Relaxed structures: Cs2HgGeCl6

One point defect at a time was put into Cs2HgGeCl6: Cl vacancy (next to 1 Ge and 1 Hg); Cs vacancy; Cs interstitial. The perfect cell has 30 atoms. Its lattice was held, and the atoms relaxed.

A neutral Cs vacancy in Cs2HgGeCl6 (Amm2), 30-atom cell, relaxed in PBEsol:
29
Lattice="-7.5039 0 0 0 0 10.4619 3.752 11.2136 0" pbc="T T T"
Cl -3.639 0 0.119
Cl 0.11 3.746 0.09
Cl -3.642 7.468 0.09
Cl -5.425 1.784 2.62
Cl -1.734 2.012 2.624
Cl -1.657 5.51 2.64
Cl -5.409 5.704 2.64
Cl 2.018 9.201 2.624
Cl -1.673 9.429 2.62
Ge -3.922 0 2.697
Ge -0.141 3.706 2.676
Ge -3.893 7.507 2.676
Cl -3.635 0 5.176
Cl 0.096 3.845 5.204
Cl -3.656 7.368 5.204
Cs -3.704 3.662 5.381
Cs 0.048 7.552 5.381
Hg -3.724 0 7.849
Hg 0.031 3.698 7.859
Cl -5.584 5.605 7.885
Cl -1.832 5.609 7.885
Hg -3.72 7.515 7.859
Cl -5.526 1.919 7.984
Cl -1.889 1.912 7.982
Cl -1.774 9.295 7.984
Cl 1.863 9.301 7.982
Cs -7.46 0 10.375
Cs -3.693 3.756 10.434
Cs 0.059 7.457 10.434

A neutral Cs interstitial in Cs2HgGeCl6 (Amm2), 30-atom cell, relaxed in PBEsol:
{"group": "Amm2", "cell": {"a": 10.462, "b": 22.427, "c": 7.504}, "sites": [["Cl", "4c", 0.2602, 0, 0.4737], ["Cl", "4d", 0, 0.0819, 0.2149], ["Cl", "4d", 0, 0.0879, 0.7063], ["Cl", "4d", 0, 0.249, 0.2396], ["Cl", "4e", 0.5, 0.0762, 0.7579], ["Cl", "4e", 0.5, 0.1233, 0.3153], ["Cl", "4e", 0.5, 0.2333, 0.6828], ["Cl", "8f", 0.2573, 0.1643, 0.9951], ["Cs", "2b", 0.5, 0, 0.1233], ["Cs", "4c", 0.1921, 0, 0.9307], ["Cs", "8f", 0.2269, 0.172, 0.488], ["Ge", "2b", 0.5, 0, 0.5479], ["Ge", "4e", 0.5, 0.1753, 0.0288], ["Hg", "2a", 0, 0, 0.4642], ["Hg", "4d", 0, 0.1676, 0.9798]]}
